Relaxed structures: TiCoNiSi6

One point defect at a time was put into TiCoNiSi6: Si vacancy (next to 1 Co, 3 Ni and 6 Si); Ni-on-Co antisite; Co-on-Ni antisite. The perfect cell has 36 atoms. Its lattice was held, and the atoms relaxed.

A neutral Si vacancy (next to 1 Co, 3 Ni and 6 Si) in TiCoNiSi6 (P3m1), 36-atom cell, relaxed in PBEsol (VASP):
{"group": "P3m1", "cell": {"a": 7.323, "c": 10.743}, "sites": [["Co", "1a", 0, 0, 0.6805], ["Co", "3d", 0.5, 0, 0.6843], ["Ni", "1c", "2/3", "1/3", 0.9816], ["Ni", "3d", 0.1686, 0.3373, 0.9832], ["Si", "1a", 0, 0, 0.4744], ["Si", "1b", "1/3", "2/3", 0.0773], ["Si", "1b", "1/3", "2/3", 0.6009], ["Si", "1c", "2/3", "1/3", 0.1918], ["Si", "1c", "2/3", "1/3", 0.7628], ["Si", "3d", 0.0009, 0.5005, 0.4757], ["Si", "3d", 0.0009, 0.5005, 0.8955], ["Si", "3d", 0.1618, 0.3236, 0.7658], ["Si", "3d", 0.1649, 0.3298, 0.194], ["Si", "3d", 0.3314, 0.1657, 0.0723], ["Si", "3d", 0.3335, 0.1667, 0.5965], ["Ti", "1b", "1/3", "2/3", 0.3329], ["Ti", "3d", 0.3328, 0.1664, 0.3333]]}

A neutral Ni-on-Co antisite in TiCoNiSi6 (P3m1), 36-atom cell, relaxed in PBEsol (VASP):
{"group": "P3m1", "cell": {"a": 7.323, "c": 10.743}, "sites": [["Co", "3d", 0.5001, 0.0001, 0.6846], ["Ni", "1a", 0, 0, 0.6848], ["Ni", "1c", "2/3", "1/3", 0.983], ["Ni", "3d", 0.1664, 0.3328, 0.9822], ["Si", "1a", 0, 0, 0.4743], ["Si", "1a", 0, 0, 0.8979], ["Si", "1b", "1/3", "2/3", 0.0736], ["Si", "1b", "1/3", "2/3", 0.5961], ["Si", "1c", "2/3", "1/3", 0.1955], ["Si", "1c", "2/3", "1/3", 0.7629], ["Si", "3d", 0.0018, 0.5009, 0.4742], ["Si", "3d", 0.1664, 0.3327, 0.195], ["Si", "3d", 0.1686, 0.3371, 0.7634], ["Si", "3d", 0.3337, 0.1668, 0.0749], ["Si", "3d", 0.3371, 0.1685, 0.5951], ["Si", "3d", 0.5004, 0.0009, 0.8971], ["Ti", "1b", "1/3", "2/3", 0.3317], ["Ti", "3d", 0.3328, 0.1664, 0.3336]]}

A neutral Co-on-Ni antisite in TiCoNiSi6 (P3m1), 36-atom cell, relaxed in PBEsol (VASP):
{"group": "P3m1", "cell": {"a": 7.323, "c": 10.743}, "sites": [["Co", "1b", "1/3", "2/3", 0.9832], ["Co", "1c", "2/3", "1/3", 0.6851], ["Co", "3d", 0.1664, 0.3328, 0.6846], ["Ni", "3d", 0.3333, 0.1666, 0.9821], ["Si", "1a", 0, 0, 0.0734], ["Si", "1a", 0, 0, 0.5962], ["Si", "1b", "1/3", "2/3", 0.1938], ["Si", "1b", "1/3", "2/3", 0.7647], ["Si", "1c", "2/3", "1/3", 0.4758], ["Si", "1c", "2/3", "1/3", 0.8968], ["Si", "3d", 0.0003, 0.5002, 0.5973], ["Si", "3d", 0.0036, 0.5018, 0.0728], ["Si", "3d", 0.1667, 0.3333, 0.4755], ["Si", "3d", 0.1688, 0.3375, 0.8972], ["Si", "3d", 0.3326, 0.1663, 0.7633], ["Si", "3d", 0.3349, 0.1674, 0.1934], ["Ti", "1a", 0, 0, 0.3321], ["Ti", "3d", 0.5004, 0.0007, 0.3335]]}
